Relaxed structures: SrSe

Biaxial strain was applied to SrSe in the (001) plane. Positive strain is tensile. The atoms and the rest of the lattice relaxed, so that the only stress is the imposed one.

SrSe (Fm-3m), relaxed in optB88-vdW (VASP):
{"group": "Fm-3m", "cell": {"a": 6.262}, "sites": [["Se", "4b", 0, 0, 0.5], ["Sr", "4a", 0, 0, 0]]}

SrSe (Fm-3m), -1.2% biaxial strain in the (001) plane, relaxed in PBEsol (GPAW):
{"group": "I4/mmm", "cell": {"a": 4.332, "c": 6.222}, "sites": [["Se", "2b", 0, 0, 0.5], ["Sr", "2a", 0, 0, 0]]}

SrSe (Fm-3m), -1.2% biaxial strain in the (001) plane, relaxed in optB88-vdW (VASP):
{"group": "I4/mmm", "cell": {"a": 4.375, "c": 6.282}, "sites": [["Se", "2b", 0, 0, 0.5], ["Sr", "2a", 0, 0, 0]]}

SrSe (Fm-3m), -2.4% biaxial strain in the (001) plane, relaxed in PBEsol (GPAW):
{"group": "I4/mmm", "cell": {"a": 4.28, "c": 6.243}, "sites": [["Se", "2b", 0, 0, 0.5], ["Sr", "2a", 0, 0, 0]]}

SrSe (Fm-3m), -2.4% biaxial strain in the (001) plane, relaxed in optB88-vdW (VASP):
{"group": "I4/mmm", "cell": {"a": 4.322, "c": 6.303}, "sites": [["Se", "2b", 0, 0, 0.5], ["Sr", "2a", 0, 0, 0]]}

SrSe (Fm-3m), -3.6% biaxial strain in the (001) plane, relaxed in PBEsol (GPAW):
{"group": "I4/mmm", "cell": {"a": 4.227, "c": 6.264}, "sites": [["Se", "2b", 0, 0, 0.5], ["Sr", "2a", 0, 0, 0]]}

SrSe (Fm-3m), -3.6% biaxial strain in the (001) plane, relaxed in optB88-vdW (VASP):
{"group": "I4/mmm", "cell": {"a": 4.269, "c": 6.324}, "sites": [["Se", "2b", 0, 0, 0.5], ["Sr", "2a", 0, 0, 0]]}

SrSe (Fm-3m), -3.6% biaxial strain in the (001) plane, other dimensions held, relaxed in PBEsol (GPAW):
{"group": "I4/mmm", "cell": {"a": 4.227, "c": 6.201}, "sites": [["Se", "2b", 0, 0, 0.5], ["Sr", "2a", 0, 0, 0]]}

SrSe (Fm-3m), -3.6% biaxial strain in the (001) plane, other dimensions held, relaxed in optB88-vdW (VASP):
{"group": "I4/mmm", "cell": {"a": 4.269, "c": 6.263}, "sites": [["Se", "2b", 0, 0, 0.5], ["Sr", "2a", 0, 0, 0]]}
